Computed properties of BaSiBr6 (Fm-3m)

This crystal was modelled from BaSiF6 (Fm-3m) by replacing F by Br.

How was it computed?
The geometry is from HSE06 (our DFT code, 420 eV cutoff) under symmetry constraints. Single-point runs followed with LDA+SOC (GPAW). Values from r2SCAN (our DFT code) follow a separate relaxation.

Computing times, on virtual CPUs of a shared AMD EPYC server
Method | k-points | One run
HSE06 (our DFT code) | 5×5×5 | 60 s on 4 CPUs
HSE06 (VASP) | 2×2×2 | not given
r2SCAN (our DFT code) | 5×5×5 | 30 s on 1 CPU
LDA+SOC (GPAW) | 5×5×5 | not given
rSCAN (Quantum ESPRESSO) | 5×5×5 | not given
MGGAC (VASP) | 5×5×5 | not given
RS-DDH (our DFT code) | 3×3×3 | 44 s on 1 CPU
One run is the wall time to compute the 8-atom cell from scratch, at fixed geometry with those k-points, plus any analysis of its bands, orbitals and charges, which differs between methods. One run of RS-DDH (our DFT code) leaves out the run for its permittivity. Semilocal runs correct the energies, forces and stresses of HSE06 (VASP) for a coarse k-mesh, and a single run's time leaves them out.

A machine-learned potential finds that this structure, once disturbed, distorts and gains at least 125 meV per atom. The formation energy's elemental references include the Br2 molecule.

What does the calculation predict?
Method | Band gap (eV) | Formation energy (eV/atom) | Volume per atom (Å³) | Harmonic-mean electron mass (m_e)
HSE06 | 2.64 | −1.210 | 43.45 | 0.441
r2SCAN | 1.96 | −1.305 | 43.49 | n/a
LDA+SOC | 1.23 | n/a | n/a | n/a

In HSE06 the gap is direct; the valence edge is mainly Br p; the conduction edge is mainly Si s and Br p. The hybrid RS-DDH in our DFT code disagrees on the band gap, giving 4.07 eV. MGGAC in the program VASP disagrees on the harmonic-mean electron mass, giving 0.595 m_e.

What is known of its stability?
At 0 K, PBEsol in our DFT code finds it unstable, with imaginary vibration at the zone centre (down to 31i cm⁻¹).

Where are the atoms?
The crystal is cubic (Fm-3m). Its primitive cell in extended XYZ format, in Å:
8
Lattice="0 5.5808 5.5808 5.5808 0 5.5808 5.5808 5.5808 0" pbc="T T T"
Br 3.187 5.581 5.581
Br 7.975 5.581 5.581
Br 5.581 3.187 5.581
Br 5.581 7.975 5.581
Br 5.581 5.581 3.187
Br 5.581 5.581 7.975
Si 5.581 5.581 5.581
Ba 0 0 0

Ba has 6 Br at 3.19 Å; Si has 6 Br at 2.39 Å.